Relaxed structures: Sb

A uniaxial stress strained pure Sb along [1-100]. Positive strain is tensile. The atoms and the rest of the lattice relaxed, so that the only stress is the imposed one.

Sb (R-3m), -1% uniaxial strain along [1-100], relaxed in PBEsol (our DFT code):
{"group": "C2/m", "cell": {"a": 7.408, "b": 4.335, "c": 4.434, "beta": 123.41}, "sites": [["Sb", "4i", 0.2355, 0.5, 0.2075]]}

Sb (R-3m), -1% uniaxial strain along [1-100], relaxed in PBE+D3(BJ) (VASP):
{"group": "C2/m", "cell": {"a": 7.412, "b": 4.338, "c": 4.419, "beta": 123.54}, "sites": [["Sb", "4i", 0.2364, 0.5, 0.2108]]}

Sb (R-3m), -0.5% uniaxial strain along [1-100], relaxed in PBEsol (our DFT code):
{"group": "C2/m", "cell": {"a": 7.445, "b": 4.328, "c": 4.444, "beta": 123.73}, "sites": [["Sb", "4i", 0.2356, 0.5, 0.2074]]}

Sb (R-3m), -0.5% uniaxial strain along [1-100], relaxed in PBE+D3(BJ) (VASP):
{"group": "C2/m", "cell": {"a": 7.449, "b": 4.331, "c": 4.429, "beta": 123.87}, "sites": [["Sb", "4i", 0.2366, 0.5, 0.2107]]}

Sb (R-3m), +0.5% uniaxial strain along [1-100], relaxed in PBEsol (our DFT code):
{"group": "C2/m", "cell": {"a": 7.52, "b": 4.312, "c": 4.463, "beta": 124.4}, "sites": [["Sb", "4i", 0.2361, 0.5, 0.2073]]}

Sb (R-3m), +0.5% uniaxial strain along [1-100], relaxed in PBE+D3(BJ) (VASP):
{"group": "C2/m", "cell": {"a": 7.524, "b": 4.314, "c": 4.449, "beta": 124.55}, "sites": [["Sb", "4i", 0.2372, 0.5, 0.2106]]}

Sb (R-3m), +1% uniaxial strain along [1-100], relaxed in PBEsol (our DFT code):
{"group": "C2/m", "cell": {"a": 7.557, "b": 4.303, "c": 4.473, "beta": 124.73}, "sites": [["Sb", "4i", 0.2365, 0.5, 0.2074]]}

Sb (R-3m), +1% uniaxial strain along [1-100], relaxed in PBE+D3(BJ) (VASP):
{"group": "C2/m", "cell": {"a": 7.562, "b": 4.305, "c": 4.46, "beta": 124.89}, "sites": [["Sb", "4i", 0.2377, 0.5, 0.2105]]}

Sb (R-3m), +1% uniaxial strain along [1-100], other dimensions held, relaxed in PBEsol (our DFT code):
{"group": "C2/m", "cell": {"a": 7.557, "b": 4.32, "c": 4.467, "beta": 124.33}, "sites": [["Sb", "4i", 0.235, 0.5, 0.2061]]}

Sb (R-3m), +1% uniaxial strain along [1-100], other dimensions held, relaxed in PBE+D3(BJ) (VASP):
{"group": "C2/m", "cell": {"a": 7.561, "b": 4.322, "c": 4.453, "beta": 124.47}, "sites": [["Sb", "4i", 0.236, 0.5, 0.2093]]}
